Tetragonal MoMnPt4Al2 from first principles

This crystal was built from CrMnRh4Al2 (P4/mmm) by replacing Rh by Pt, then replacing Cr by Mo.

PBEsol: plane-wave DFT (our DFT code), gave the structure
HSE06: hybrid DFT (our DFT code), at the PBEsol geometry
PET-OMat-S: machine-learned potential, relaxed for itself
r2SCAN: meta-GGA DFT (VASP), at the PBEsol geometry

Computing times, on virtual CPUs of a shared AMD EPYC server
Method | k-points | One run
PBEsol (our DFT code) | 9×9×3 | 2.7 min on 1 CPU
r2SCAN (VASP) | 9×9×3 | not given
MS0 (VASP) | 9×9×3 | not given
HSE06 (our DFT code) | 9×9×3 | 3.4 min on 16 CPUs
PET-OMat-S | n/a | under 1 s on 1 CPU
PBEsol+DMFT (w2dynamics) | 10×10×6 | not given
One run is the wall time to compute the 16-atom cell from scratch, at fixed geometry with those k-points, plus any analysis of its bands, orbitals and charges, which differs between methods. DMFT's k-points and times are for primitive cells, which can have fewer atoms, and one run covers its bands and all the iterations of its loop.

To within 0.02 Å, the relaxed crystal has the higher symmetry P4/mmm. In a test of crystals so near a higher symmetry, about one in twenty had stopped over 1 meV per atom short of its minimum. The formation energy's elemental references include antiferromagnetic fcc Mn. HSE06 tends to make a metal's bands too wide and its moments too large, so a GGA is often nearer to measurement. The density of states is a broadened average over interpolated bands, and can be 20% or more from the value at the Fermi level itself. Bulk MoMnPt4Al2 was computed with one antiparallel order, which can lower its symmetry. At its relaxed geometry under PBEsol, the parallel order ends within 15 meV per magnetic atom, so the true order is left open. A review of the runs doubts the density of states from PBEsol (our DFT code), as the average over energy may be far from the value at the Fermi level itself, and can even change the other way.

Tetragonal, P4mm (No. 99), with a = 3.923 Å, c = 7.540 Å
Al 1a (0, 0, 0.499), 1b (1/2, 1/2, 0.001)
Mo 1a (0, 0, 0.000)
Mn 1b (1/2, 1/2, 0.500)
Pt 2c (0, 1/2, 0.259), 2c (0, 1/2, 0.742)

At 0 K, PET-OMat-S finds no imaginary vibration in a supercell of 64 atoms.

Property | Method and value
Formation energy (eV/atom) | PBEsol gives −0.508, PET-OMat-S gives −0.554
Volume per atom (Å³) | PBEsol gives 14.51, PET-OMat-S gives 14.96
Bulk modulus (GPa) | PET-OMat-S gives 185
Density of states within 0.4 eV of E_F (states/eV per atom) | PBEsol gives 0.79, HSE06 gives 0.30, r2SCAN gives 0.57

It has no band gap in PBEsol, and the states at the Fermi level are mainly Mo d and Pt d. It has none in HSE06 either. Dynamical mean-field theory (PBEsol+DMFT in w2dynamics; U = 6 eV and J = 0.76 eV on Mn d; U = 3.2 eV and J = 0.53 eV on Mo d) describes the paramagnet at 600 K. Such results depend on U and J. The paramagnet is a bad metal, in which d electrons of Mo and Mn scatter too strongly to form quasiparticles, so it has no mass enhancement. It has unscreened d moments of up to 3.7 μB.